Relaxed structures: HfSnGe2O8

In HfSnGe2O8, every Sn atom was replaced by Si or Pb. Each began in the structure of HfSnGe2O8, and the atoms and the lattice relaxed within its symmetry.

HfSnGe2O8 (C2/m), relaxed in AM05 (VASP):
{"group": "C2/m", "cell": {"a": 9.28, "b": 6.116, "c": 4.64, "beta": 90.78}, "sites": [["Ge", "4f", 0.25, 0.25, 0.5], ["Hf", "2a", 0, 0, 0], ["O", "4i", 0.1572, 0.5, 0.6866], ["O", "4i", 0.158, 0, 0.6826], ["O", "8j", 0.1043, 0.2481, 0.2085], ["Sn", "2b", 0, 0.5, 0]]}

HfSnGe2O8 (C2/m), relaxed in r2SCAN-L (VASP):
{"group": "C2/m", "cell": {"a": 9.258, "b": 6.125, "c": 4.624, "beta": 90.92}, "sites": [["Ge", "4f", 0.25, 0.25, 0.5], ["Hf", "2a", 0, 0, 0], ["O", "4i", 0.1575, 0.5, 0.687], ["O", "4i", 0.1583, 0, 0.6819], ["O", "8j", 0.1049, 0.2489, 0.21], ["Sn", "2b", 0, 0.5, 0]]}

HfSiGe2O8 (C2/m), relaxed in AM05 (VASP):
{"group": "C2/m", "cell": {"a": 8.827, "b": 5.919, "c": 4.498, "beta": 91.56}, "sites": [["Ge", "4f", 0.25, 0.25, 0.5], ["Hf", "2a", 0, 0, 0], ["O", "4i", 0.1472, 0, 0.6568], ["O", "4i", 0.158, 0.5, 0.7225], ["O", "8j", 0.096, 0.2802, 0.1946], ["Si", "2b", 0, 0.5, 0]]}

HfPbGe2O8 (C2/m), relaxed in PBEsol (our DFT code):
{"group": "C2/m", "cell": {"a": 9.355, "b": 6.186, "c": 4.698, "beta": 90.78}, "sites": [["Ge", "4f", 0.25, 0.25, 0.5], ["Hf", "2a", 0, 0, 0], ["O", "4i", 0.1564, 0.5, 0.67], ["O", "4i", 0.1606, 0, 0.6875], ["O", "8j", 0.1086, 0.237, 0.2148], ["Pb", "2b", 0, 0.5, 0]]}

HfPbGe2O8 (C2/m), relaxed in AM05 (VASP):
{"group": "C2/m", "cell": {"a": 9.389, "b": 6.199, "c": 4.719, "beta": 90.73}, "sites": [["Ge", "4f", 0.25, 0.25, 0.5], ["Hf", "2a", 0, 0, 0], ["O", "4i", 0.1561, 0.5, 0.6676], ["O", "4i", 0.1603, 0, 0.6892], ["O", "8j", 0.108, 0.2351, 0.2132], ["Pb", "2b", 0, 0.5, 0]]}

HfPbGe2O8 (C2/m), relaxed in r2SCAN-L (VASP):
{"group": "C2/m", "cell": {"a": 9.358, "b": 6.212, "c": 4.695, "beta": 90.9}, "sites": [["Ge", "4f", 0.25, 0.25, 0.5], ["Hf", "2a", 0, 0, 0], ["O", "4i", 0.1564, 0.5, 0.6692], ["O", "4i", 0.1606, 0, 0.6889], ["O", "8j", 0.1084, 0.2365, 0.2147], ["Pb", "2b", 0, 0.5, 0]]}

HfPbGe2O8 (C2/m), held on the lattice of HfSnGe2O8, relaxed in r2SCAN (our DFT code):
{"group": "C2/m", "cell": {"a": 9.233, "b": 6.093, "c": 4.615, "beta": 90.97}, "sites": [["Ge", "4f", 0.25, 0.25, 0.5], ["Hf", "2a", 0, 0, 0], ["O", "4i", 0.1566, 0.5, 0.6726], ["O", "4i", 0.1607, 0, 0.6877], ["O", "8j", 0.1091, 0.2389, 0.2166], ["Pb", "2b", 0, 0.5, 0]]}

HfPbGe2O8 (C2/m), held on the lattice of HfSnGe2O8, relaxed in PBEsol (our DFT code):
{"group": "C2/m", "cell": {"a": 9.253, "b": 6.106, "c": 4.626, "beta": 90.85}, "sites": [["Ge", "4f", 0.25, 0.25, 0.5], ["Hf", "2a", 0, 0, 0], ["O", "4i", 0.1557, 0.5, 0.6707], ["O", "4i", 0.1604, 0, 0.6877], ["O", "8j", 0.1093, 0.2376, 0.2151], ["Pb", "2b", 0, 0.5, 0]]}

HfPbGe2O8 (C2/m), held on the lattice of HfSnGe2O8, relaxed in AM05 (VASP):
{"group": "C2/m", "cell": {"a": 9.281, "b": 6.116, "c": 4.64, "beta": 90.77}, "sites": [["Ge", "4f", 0.25, 0.25, 0.5], ["Hf", "2a", 0, 0, 0], ["O", "4i", 0.1544, 0.5, 0.6662], ["O", "4i", 0.1593, 0, 0.6883], ["O", "8j", 0.1097, 0.2355, 0.2117], ["Pb", "2b", 0, 0.5, 0]]}
